Computed properties of ScInZr4N6 (C2/m)

This crystal was built from YZr2N3 (P-3m1) by replacing Y by Sc, then replacing 50% of the Sc by In in an ordered pattern.

How was it computed?
The geometry is from r2SCAN (our DFT code, 500 eV cutoff) under symmetry constraints. Values from the hybrid HSE06 (our DFT code) and PBEsol (our DFT code) follow a separate relaxation.

Computing times, on virtual CPUs of a shared AMD EPYC server
Method | k-points | One run
r2SCAN (our DFT code) | 9×9×9 | 3.1 min on 1 CPU
PBEsol (our DFT code) | 9×9×9 | 1.9 min on 1 CPU
r2SCAN+SOC (our DFT code) | 9×9×9 | 4.5 min on 6 CPUs
HSE06 (our DFT code) | 9×9×9 | 85 s on 16 CPUs
HISS (our DFT code) | 9×9×9 | 82 s on 16 CPUs
One run is the wall time to compute the 12-atom cell from scratch, at fixed geometry with those k-points, plus any analysis of its bands, orbitals and charges, which differs between methods.

HSE06 tends to make a metal's bands too wide and its moments too large, so a GGA is often nearer to measurement. The density of states is a broadened average over interpolated bands, and can be 20% or more from the value at the Fermi level itself.

Where are the atoms?
The crystal is monoclinic (C2/m). Its primitive cell in POSCAR format:
ScInZr4N6
1.0
1.6213 2.8082 0
4.8574 -2.8044 -0.0163
-3.2194 -0.0134 -7.9651
N In Sc Zr
6 1 1 4
Direct
0.7499 0.752 0.4999
0.2501 0.248 0.5001
0.0832 0.4233 0.1663
0.5839 0.9146 0.1679
0.4161 0.0854 0.8321
0.9168 0.5767 0.8337
0 0 0
0.5 0.5 0
0.3299 0.6599 0.6598
0.8297 0.1634 0.6594
0.1703 0.8366 0.3406
0.6701 0.3401 0.3402

What is known of its stability?
At 0 K, r2SCAN finds no imaginary vibration at the zone centre. Its r2SCAN energy of mixing from ScZr2N3 and InZr2N3 in the P-3m1 structure is +21 meV/atom.

What does the calculation predict?
Formation energy (eV/atom): r2SCAN gives −1.607, HSE06 gives −1.491, PBEsol gives −1.558
Volume per atom (Å³): r2SCAN gives 12.08, HSE06 gives 11.92, PBEsol gives 11.85
Bulk modulus (GPa): PBEsol gives 238
Density of states within 0.4 eV of E_F (states/eV per atom): r2SCAN gives 0.22, HSE06 gives 0.18, PBEsol gives 0.24
Shear modulus (GPa): PBEsol gives 141

It has no band gap in r2SCAN, and the states at the Fermi level are mainly Zr d. It has none in HSE06 or HISS either. GAM in the program VASP disagrees on the formation energy, giving −0.763 eV/atom.